Crystal record: MnP3O9 (Cc)

The starting structure is Materials Project mp-504351.

Method
VASP relaxed the atoms and the lattice in PBE+U, with PBE PAW potentials (O, P, Mn_pv), a 520 eV cutoff, Gaussian smearing of 0.05 eV, U = 3.9 eV on Mn d and 4×4×2 k-points along the computed cell's own vectors. r2SCAN was run once at that geometry, with no U, from the same starting spins. The spins are collinear and spin–orbit coupling is left out, so no moment has an orbital part. An atom's moment is the part within a sphere round it, so the atoms' moments needn't add up to the cell's. In a test, such moments on V to Ni lay typically 0.2 to 0.4 μB from measured ordered moments. In a test, a search of spin orders like the one below ended with antiparallel spins for three in four known antiferromagnets, and with parallel ones for seven in eight ferromagnets.

Computing times, on virtual CPUs of a shared Intel Xeon server
Method | k-points | Work | Runs | Total CPU time
PBE+U (VASP) | 4×4×2 | 1 cell of 26 atoms, relaxed | 3 | 78 min
r2SCAN (VASP) | 4×4×2 | 1 cell of 26 atoms, fixed geometry | 1 | 56 min
A total includes any relaxation, mostly from another method's geometry, and further runs for band edges, spin states, other properties or references, whose cells and meshes can differ.

The PBE+U formation energy is against the pure elements, each relaxed by the same method but with no U on Mn. It includes the fitted corrections of Wang et al. (2021) that the Materials Project uses: −0.687 eV for each O and −1.668 eV for each Mn. In a test on known compounds, such values lay typically 0.05 eV per atom from measured enthalpies, and over 0.18 in one case of ten. It doesn't show whether the crystal is stable against other compounds.

Results
Net spin moment of the 26-atom cell: PBE+U gives 8.00 μB, r2SCAN gives 8.00 μB
Formation energy: PBE+U gives −2.518 eV/atom
Volume: PBE+U gives 14.46 Å³ per atom

In PBE+U the state given has parallel spins, and a gap at the computed k-points. Its spins started with sizes of 5 μB on Mn. The crystal was first relaxed from a start with parallel spins, and one other pattern of signs was then tried at that geometry. The first state is the one given. The other had antiparallel spins that cancel, and lay 3 meV per atom of Mn above it. So small a difference leaves the true order open. The relaxation kept the symmetry of the atoms and their starting spins. Any distortions of under 0.02 Å were then averaged out.

Structure
The crystal is monoclinic (Cc). Its 26-atom cell in extended XYZ format, in Å:
26
Lattice="5.7737 -3.3294 -0.0234 5.7737 3.3294 -0.0234 -0.2454 0 9.7817" pbc="T T T"
O 10.097 -0.351 2.269
O 9.974 0.351 7.159
O 4.959 -0.867 8.389
O 5.082 0.867 3.498
O 5.152 -1.036 5.826
O 5.275 1.036 0.935
O 4.028 -1.509 1.1
O 3.905 1.509 5.991
O 3.711 -1.681 3.646
O 3.588 1.681 8.536
O 6.647 -2.386 7.256
O 6.77 2.386 2.365
O 6.044 -1.866 2.616
O 5.921 1.866 7.507
O 2.305 -0.918 6.307
O 2.427 0.918 1.416
O 2.068 -0.654 8.863
O 2.191 0.654 3.972
P 5.2 -1.707 7.191
P 5.322 1.707 2.3
P 4.468 -2.097 2.408
P 4.345 2.097 7.298
P 1.464 -0.544 7.475
P 1.587 0.544 2.584
Mn 3.605 0.131 9.766
Mn 3.727 -0.131 4.875

Spin moments in μB, in the same order of atoms:
PBE+U: 0.00 0.00 0.03 0.03 −0.02 −0.02 0.00 0.00 −0.01 −0.01 0.00 0.00 0.00 0.00 0.03 0.03 −0.02 −0.02 0.01 0.01 0.01 0.01 0.01 0.01 3.87 3.87
r2SCAN: 0.00 0.00 0.04 0.04 −0.01 −0.01 0.01 0.01 0.00 0.00 0.00 0.00 0.00 0.00 0.04 0.04 −0.01 −0.01 0.01 0.01 0.01 0.01 0.01 0.01 3.77 3.77